Nb5TiN6 (P-6m2)

This crystal was derived from Nb5MoN6 (P-6m2; itself made from NbN by substitution) by replacing Mo by Ti.

How was it computed?
VASP relaxed the cell in LDA, with PBE PAW potentials (N, Ti_sv, Nb_sv), a 520 eV cutoff, Gaussian smearing of 0.1 eV. A copy was also relaxed with the machine-learned potential PET-OMat-S.

Computing times, on virtual CPUs of a shared server
Method | k-points | One run
LDA (VASP) | 12×12×2 | 2.8 min on 2 CPUs
PET-OMat-S | n/a | under 1 s on 1 CPU
One run is the wall time to compute the 12-atom cell from scratch, at fixed geometry with those k-points, plus any analysis of its bands, orbitals and charges, which differs between methods.

The density of states is a broadened average over interpolated bands, and can be 20% or more from the value at the Fermi level itself.

What does the calculation predict?
Method | Formation energy (eV/atom) | Volume per atom (Å³) | Bulk modulus (GPa) | Density of states within 0.4 eV of E_F (states/eV per atom)
LDA | −1.668 | 10.09 | n/a | 0.28
PET-OMat-S | −1.181 | 10.72 | 309 | n/a

It has no band gap in LDA, and the states at the Fermi level are mainly Nb d and Ti d.

What is known of its stability?
At 0 K, PET-OMat-S finds no imaginary vibration in a supercell of 48 atoms.

Where are the atoms?
{"space_group": "P-6m2 (No. 187)", "abc_angstrom": [2.936, 2.936, 16.215], "angles": [90, 90, 120], "sites": [["N", "2g", 0, 0, 0.0797], ["N", "2g", 0, 0, 0.2467], ["N", "2g", 0, 0, 0.4155], ["Nb", "2h", 0.3333, 0.6667, 0.1614], ["Nb", "2i", 0.6667, 0.3333, 0.3308], ["Nb", "1d", 0.3333, 0.6667, 0.5], ["Ti", "1e", 0.6667, 0.3333, 0]]}